Relaxed structures: ZrGeO4

Biaxial strain was applied to ZrGeO4 in the (010) plane. Positive strain is tensile. Indices refer to the conventional cell of the ordered crystal (Cmmm). The atoms and the rest of the lattice relaxed, so that the only stress is the imposed one.

ZrGeO4 (Cmmm), relaxed in AM05 (Quantum ESPRESSO):
{"group": "Cmmm", "cell": {"a": 6.531, "b": 6.679, "c": 3.051}, "sites": [["Ge", "2c", 0, 0.5, 0.5], ["O", "4h", 0.2118, 0, 0.5], ["O", "4i", 0, 0.3174, 0], ["Zr", "2a", 0, 0, 0]]}

ZrGeO4 (Cmmm), relaxed in LDA (SIESTA):
{"group": "Cmmm", "cell": {"a": 6.496, "b": 6.63, "c": 3.054}, "sites": [["Ge", "2c", 0, 0.5, 0.5], ["O", "4h", 0.2096, 0, 0.5], ["O", "4i", 0, 0.3157, 0], ["Zr", "2a", 0, 0, 0]]}

ZrGeO4 (Cmmm), -0.8% biaxial strain in the (010) plane, relaxed in HSE06 (VASP):
{"group": "Cmmm", "cell": {"a": 6.453, "b": 6.676, "c": 3.035}, "sites": [["Ge", "2c", 0, 0.5, 0.5], ["O", "4h", 0.212, 0, 0.5], ["O", "4i", 0, 0.3172, 0], ["Zr", "2a", 0, 0, 0]]}

ZrGeO4 (Cmmm), -0.8% biaxial strain in the (010) plane, relaxed in PBEsol (GPAW):
{"group": "Cmmm", "cell": {"a": 6.489, "b": 6.687, "c": 3.029}, "sites": [["Ge", "2c", 0, 0.5, 0.5], ["O", "4h", 0.2101, 0, 0.5], ["O", "4i", 0, 0.3158, 0], ["Zr", "2a", 0, 0, 0]]}

ZrGeO4 (Cmmm), -0.8% biaxial strain in the (010) plane, relaxed in r2SCAN (VASP):
{"group": "Cmmm", "cell": {"a": 6.476, "b": 6.693, "c": 3.042}, "sites": [["Ge", "2c", 0, 0.5, 0.5], ["O", "4h", 0.2124, 0, 0.5], ["O", "4i", 0, 0.3169, 0], ["Zr", "2a", 0, 0, 0]]}

ZrGeO4 (Cmmm), -0.8% biaxial strain in the (010) plane, relaxed in AM05 (Quantum ESPRESSO):
{"group": "Cmmm", "cell": {"a": 6.479, "b": 6.688, "c": 3.027}, "sites": [["Ge", "2c", 0, 0.5, 0.5], ["O", "4h", 0.2124, 0, 0.5], ["O", "4i", 0, 0.3171, 0], ["Zr", "2a", 0, 0, 0]]}

ZrGeO4 (Cmmm), -0.8% biaxial strain in the (010) plane, relaxed in LDA (SIESTA):
{"group": "Cmmm", "cell": {"a": 6.444, "b": 6.64, "c": 3.03}, "sites": [["Ge", "2c", 0, 0.5, 0.5], ["O", "4h", 0.2103, 0, 0.5], ["O", "4i", 0, 0.3154, 0], ["Zr", "2a", 0, 0, 0]]}

ZrGeO4 (Cmmm), +0.8% biaxial strain in the (010) plane, relaxed in HSE06 (VASP):
{"group": "Cmmm", "cell": {"a": 6.557, "b": 6.654, "c": 3.084}, "sites": [["Ge", "2c", 0, 0.5, 0.5], ["O", "4h", 0.2109, 0, 0.5], ["O", "4i", 0, 0.3178, 0], ["Zr", "2a", 0, 0, 0]]}

ZrGeO4 (Cmmm), +0.8% biaxial strain in the (010) plane, relaxed in PBEsol (GPAW):
{"group": "Cmmm", "cell": {"a": 6.594, "b": 6.664, "c": 3.077}, "sites": [["Ge", "2c", 0, 0.5, 0.5], ["O", "4h", 0.209, 0, 0.5], ["O", "4i", 0, 0.3164, 0], ["Zr", "2a", 0, 0, 0]]}

ZrGeO4 (Cmmm), +0.8% biaxial strain in the (010) plane, relaxed in r2SCAN (VASP):
{"group": "Cmmm", "cell": {"a": 6.581, "b": 6.672, "c": 3.091}, "sites": [["Ge", "2c", 0, 0.5, 0.5], ["O", "4h", 0.2113, 0, 0.5], ["O", "4i", 0, 0.3174, 0], ["Zr", "2a", 0, 0, 0]]}

ZrGeO4 (Cmmm), +0.8% biaxial strain in the (010) plane, relaxed in AM05 (Quantum ESPRESSO):
{"group": "Cmmm", "cell": {"a": 6.583, "b": 6.669, "c": 3.076}, "sites": [["Ge", "2c", 0, 0.5, 0.5], ["O", "4h", 0.211, 0, 0.5], ["O", "4i", 0, 0.3177, 0], ["Zr", "2a", 0, 0, 0]]}

ZrGeO4 (Cmmm), +0.8% biaxial strain in the (010) plane, relaxed in LDA (SIESTA):
{"group": "Cmmm", "cell": {"a": 6.548, "b": 6.62, "c": 3.078}, "sites": [["Ge", "2c", 0, 0.5, 0.5], ["O", "4h", 0.2089, 0, 0.5], ["O", "4i", 0, 0.316, 0], ["Zr", "2a", 0, 0, 0]]}

ZrGeO4 (Cmmm), +1.6% biaxial strain in the (010) plane, relaxed in HSE06 (VASP):
{"group": "Cmmm", "cell": {"a": 6.609, "b": 6.644, "c": 3.108}, "sites": [["Ge", "2c", 0, 0.5, 0.5], ["O", "4h", 0.2103, 0, 0.5], ["O", "4i", 0, 0.318, 0], ["Zr", "2a", 0, 0, 0]]}

ZrGeO4 (Cmmm), +1.6% biaxial strain in the (010) plane, relaxed in PBEsol (GPAW):
{"group": "Cmmm", "cell": {"a": 6.646, "b": 6.654, "c": 3.102}, "sites": [["Ge", "2c", 0, 0.5, 0.5], ["O", "4h", 0.2084, 0, 0.5], ["O", "4i", 0, 0.3167, 0], ["Zr", "2a", 0, 0, 0]]}

ZrGeO4 (Cmmm), +1.6% biaxial strain in the (010) plane, relaxed in r2SCAN (VASP):
{"group": "Cmmm", "cell": {"a": 6.633, "b": 6.662, "c": 3.115}, "sites": [["Ge", "2c", 0, 0.5, 0.5], ["O", "4h", 0.2107, 0, 0.5], ["O", "4i", 0, 0.3177, 0], ["Zr", "2a", 0, 0, 0]]}

ZrGeO4 (Cmmm), +1.6% biaxial strain in the (010) plane, relaxed in AM05 (Quantum ESPRESSO):
{"group": "Cmmm", "cell": {"a": 6.636, "b": 6.661, "c": 3.1}, "sites": [["Ge", "2c", 0, 0.5, 0.5], ["O", "4h", 0.2103, 0, 0.5], ["O", "4i", 0, 0.3179, 0], ["Zr", "2a", 0, 0, 0]]}

ZrGeO4 (Cmmm), +1.6% biaxial strain in the (010) plane, relaxed in LDA (SIESTA):
{"group": "Cmmm", "cell": {"a": 6.6, "b": 6.611, "c": 3.103}, "sites": [["Ge", "2c", 0, 0.5, 0.5], ["O", "4h", 0.2081, 0, 0.5], ["O", "4i", 0, 0.3163, 0], ["Zr", "2a", 0, 0, 0]]}

ZrGeO4 (Cmmm), +1.6% biaxial strain in the (010) plane, other dimensions held, relaxed in HSE06 (VASP):
{"group": "Cmmm", "cell": {"a": 6.609, "b": 6.664, "c": 3.108}, "sites": [["Ge", "2c", 0, 0.5, 0.5], ["O", "4h", 0.2102, 0, 0.5], ["O", "4i", 0, 0.3181, 0], ["Zr", "2a", 0, 0, 0]]}

ZrGeO4 (Cmmm), +1.6% biaxial strain in the (010) plane, other dimensions held, relaxed in PBEsol (GPAW):
{"group": "Cmmm", "cell": {"a": 6.646, "b": 6.675, "c": 3.102}, "sites": [["Ge", "2c", 0, 0.5, 0.5], ["O", "4h", 0.2083, 0, 0.5], ["O", "4i", 0, 0.3167, 0], ["Zr", "2a", 0, 0, 0]]}

ZrGeO4 (Cmmm), +1.6% biaxial strain in the (010) plane, other dimensions held, relaxed in r2SCAN (VASP):
{"group": "Cmmm", "cell": {"a": 6.633, "b": 6.682, "c": 3.115}, "sites": [["Ge", "2c", 0, 0.5, 0.5], ["O", "4h", 0.2106, 0, 0.5], ["O", "4i", 0, 0.3177, 0], ["Zr", "2a", 0, 0, 0]]}

ZrGeO4 (Cmmm), +1.6% biaxial strain in the (010) plane, other dimensions held, relaxed in AM05 (Quantum ESPRESSO):
{"group": "Cmmm", "cell": {"a": 6.636, "b": 6.679, "c": 3.1}, "sites": [["Ge", "2c", 0, 0.5, 0.5], ["O", "4h", 0.2102, 0, 0.5], ["O", "4i", 0, 0.318, 0], ["Zr", "2a", 0, 0, 0]]}

ZrGeO4 (Cmmm), +1.6% biaxial strain in the (010) plane, other dimensions held, relaxed in LDA (SIESTA):
{"group": "Cmmm", "cell": {"a": 6.6, "b": 6.63, "c": 3.103}, "sites": [["Ge", "2c", 0, 0.5, 0.5], ["O", "4h", 0.208, 0, 0.5], ["O", "4i", 0, 0.3163, 0], ["Zr", "2a", 0, 0, 0]]}
